Crystal record: Sr2AsNbO6 (P4/mmm)

Sr2AsNbO6 was built from Sr2SbNbO6 (P4/mmm; itself made from SrRuO3 by substitution) by replacing Sb by As.

Method
The geometry is from PBE (VASP, 520 eV cutoff) under symmetry constraints. Values from the machine-learned potential SevenNet-l3i5 follow a separate relaxation.

Computing times, on virtual CPUs of a shared server
Method | k-points | One run
PBE (VASP) | 8×8×4 | 3.3 min on 1 CPU
SevenNet-l3i5 | n/a | under 1 s on 1 CPU
One run is the wall time to compute the 10-atom cell from scratch, at fixed geometry with those k-points, plus any analysis of its bands, orbitals and charges, which differs between methods.

A machine-learned potential finds that this structure, once disturbed, distorts and gains at least 105 meV per atom. The density of states is a broadened average over interpolated bands, and can be 20% or more from the value at the Fermi level itself.

Properties
Property | PBE | SevenNet-l3i5
Formation energy (eV/atom) | −2.414 | −2.346
Volume per atom (Å³) | 13.61 | 13.62
Bulk modulus (GPa) | n/a | 124
Density of states at E_F (states/eV per atom) | 0.07 | n/a

It has no band gap in PBE, and the states at the Fermi level are mainly O p and Nb d.

Stability
At 0 K, SevenNet-l3i5 finds it unstable, with imaginary vibration at the zone centre (down to 236i cm⁻¹).

Structure
data_Sr2AsNbO6
_symmetry_space_group_name_H-M 'P4/mmm'
_symmetry_Int_Tables_number 123
_cell_length_a 4.069
_cell_length_b 4.069
_cell_length_c 8.22
_cell_angle_alpha 90
_cell_angle_beta 90
_cell_angle_gamma 90
loop_
_atom_site_label
_atom_site_fract_x
_atom_site_fract_y
_atom_site_fract_z
O1 0 0 0.2619
O2 0 0.5 0
O3 0 0.5 0.5
Sr1 0.5 0.5 0.2296
Nb1 0 0 0.5
As1 0 0 0